Relaxed structures: InAlNSb

In InAlNSb, every In atom was replaced by Ga or As. Each began in the structure of InAlNSb, and the atoms and the lattice relaxed within its symmetry.

GaAlNSb (P3m1), unstable to distortion according to a learned potential, relaxed in PBE:
{"group": "P3m1", "cell": {"a": 3.164, "c": 8.697}, "sites": [["Al", "1a", 0, 0, 0.1563], ["Ga", "1b", "1/3", "2/3", 0.4571], ["N", "1a", 0, 0, 0.3751], ["Sb", "1b", "1/3", "2/3", 0.7715]]}

AsAlNSb (P3m1), unstable to distortion according to a learned potential, relaxed in PBE:
{"group": "P3m1", "cell": {"a": 4.055, "c": 5.96}, "sites": [["Al", "1a", 0, 0, 0.0694], ["As", "1b", "1/3", "2/3", 0.4262], ["N", "1a", 0, 0, 0.3873], ["Sb", "1b", "1/3", "2/3", 0.8771]]}

GaAlNSb (P3m1), held on the lattice of InAlNSb, relaxed in PBE:
{"group": "P3m1", "cell": {"a": 3.94, "c": 6.609}, "sites": [["Al", "1a", 0, 0, 0.0822], ["Ga", "1b", "1/3", "2/3", 0.4405], ["N", "1a", 0, 0, 0.3669], ["Sb", "1b", "1/3", "2/3", 0.8703]]}
